Crystal record: AgNiHf2F11 (C2/m)

The starting structure is that of NaHf2VF11 (C2/m), with V replaced by Ni, and Na replaced by Ag.

Method
VASP relaxed the atoms and the lattice in PBE+U, with PBE PAW potentials (F, Ni_pv, Ag, Hf_pv), a 520 eV cutoff, Gaussian smearing of 0.05 eV, U = 6.2 eV on Ni d and 4×4×3 k-points along the computed cell's own vectors. r2SCAN was run once at that geometry, with no U, from the same starting spins. The spins are collinear and spin–orbit coupling is left out, so no moment has an orbital part. An atom's moment is the part within a sphere round it, so the atoms' moments needn't add up to the cell's. In a test, such moments on V to Ni lay typically 0.2 to 0.4 μB from measured ordered moments.

Computing times, on virtual CPUs of a shared Intel Xeon server
Method | k-points | Work | Runs | Total CPU time
PBE+U (VASP) | 4×4×3 | 1 cell of 15 atoms, relaxed | 2 | 38 min
r2SCAN (VASP) | 4×4×3 | 1 cell of 15 atoms, fixed geometry | 1 | 66 min
A total includes any relaxation, mostly from another method's geometry, and further runs for band edges, spin states, other properties or references, whose cells and meshes can differ.

The PBE+U formation energy is against the pure elements, each relaxed by the same method but with no U on Ni. It includes the fitted corrections of Wang et al. (2021) that the Materials Project uses: −0.462 eV for each F and −2.541 eV for each Ni. In a test on known compounds, such values lay typically 0.05 eV per atom from measured enthalpies, and over 0.18 in one case of ten. It doesn't show whether the crystal is stable against other compounds.

Structure
The crystal is monoclinic (C2/m). Its 15-atom cell in extended XYZ format, in Å:
15
Lattice="4.6275 -3.4402 0.0249 4.6275 3.4402 0.0249 -3.3731 0 6.9856" pbc="T T T"
F 3.771 -1.987 2.273
F 2.111 -1.987 4.762
F 2.111 1.987 4.762
F 3.771 1.987 2.273
F 2.941 0 3.518
F 4.627 1.131 0.025
F 4.627 -1.131 0.025
F 0.046 0 4.564
F 5.836 0 2.471
F 2.222 0 0.844
F 3.66 0 6.192
Ni -1.687 0 3.493
Ag 0 0 0
Hf 3.953 0 1.726
Hf 1.928 0 5.309

Spin moments in μB, in the same order of atoms:
PBE+U: 0.02 0.02 0.02 0.02 0.00 0.00 0.00 0.02 0.02 0.00 0.00 1.86 0.00 0.01 0.01
r2SCAN: 0.03 0.03 0.03 0.03 0.00 0.00 0.00 0.02 0.02 0.00 0.00 1.80 0.00 0.01 0.01

Results
Property | Method and value
Net spin moment of the 15-atom cell | PBE+U gives 2.00 μB, r2SCAN gives 2.00 μB
Formation energy | PBE+U gives −3.427 eV/atom
Volume | PBE+U gives 14.87 Å³ per atom

In PBE+U the state given has parallel spins, and a gap at the computed k-points. Its spins started with sizes of 3 μB on Ni. The crystal was relaxed from a start with parallel spins. No other order was tried, so the true one is left open. The relaxation kept the symmetry of the atoms and their starting spins. Any distortions of under 0.02 Å were then averaged out.